Computed properties of BaAuGe3 (I4mm)

BaAuGe3 was modelled from BaIrGe3 (I4mm) by replacing Ir by Au.

Method
Structure relaxed by r2SCAN in our DFT code. Relaxed separately: PBEsol (our DFT code).

Computing times, on virtual CPUs of a shared AMD EPYC server
Method | k-points | One run
r2SCAN (our DFT code) | 8×8×8 | 65 s on 1 CPU
PBEsol (our DFT code) | 8×8×8 | 40 s on 1 CPU
MS2 (GPAW) | 8×8×8 | not given
MS-B86bl (VASP) | 8×8×8 | not given
HSE06 (our DFT code) | 7×7×7 | 91 s on 4 CPUs
One run is the wall time to compute the 5-atom cell from scratch, at fixed geometry with those k-points, plus any analysis of its bands, orbitals and charges, which differs between methods.

The plasma energy is the unscreened one, from the bands' slopes on the Fermi surface, which was sampled on a fine grid of its own, and not on the k-mesh. It is not the plasmon's energy, which is shifted by transitions between bands. Among metals that have been measured, Drude fits to optical data mostly come within 10% of such values for simple and noble metals. They are up to about 40% lower for transition metals and their compounds, and lower still for strongly correlated ones. The mean over directions is a root mean square, and can be far from the value in any one direction: here the values in the basal plane and along c differ by a factor of up to 2.4. Spin-orbit coupling can matter with Au: in tests on metals with 5d elements, it lowered the plasma energy by 5% typically and 17% at most. The resistivity is only the part that phonons cause in a perfect, ordered crystal, by the Boltzmann equation with harmonic phonons and no thermal expansion. In tests, half of 74 compounds measured 1.1 to 2 times r2SCAN's value, or 1.2 to 2.1 times PBEsol's, in part from their defects. A quarter measured more, carbides often several times as much, and a few about a third less than was computed. Spin-orbit coupling is left out, and can matter with Au: in tests with Ta, W, Re, Ir and Pt, leaving it out put the resistivity 4 to 36% low. The mean over directions is the inverse of the mean conductivity, and is near a polycrystal's value.

Properties
Method | Formation energy (eV/atom) | Volume per atom (Å³) | Resistivity from phonons at 300 K (mean over directions), in μΩ cm | Drude plasma energy (mean over directions), in eV
r2SCAN | −0.478 | 22.73 | 20.7 | 4.91
PBEsol | −0.529 | 22.05 | 17.5 | 4.90

It has no band gap in r2SCAN. It has none in HSE06 either.

Stability
At 0 K, r2SCAN finds no imaginary vibration in a supercell of 135 atoms.

Structure
The crystal is tetragonal (I4mm). Its primitive cell in JSON:
{"lattice_angstrom": [[-4.6894, 0.0, 0.0], [0.0, 4.6894, 0.0], [2.3447, -2.3447, -5.1677]], "species": ["Ge", "Ge", "Ge", "Ba", "Au"], "fractional": [[0.3912, 0.3912, 0.7823], [0.7611, 0.2611, 0.5221], [0.2611, 0.7611, 0.5221], [0.0068, 0.0068, 0.0136], [0.6475, 0.6475, 0.295]]}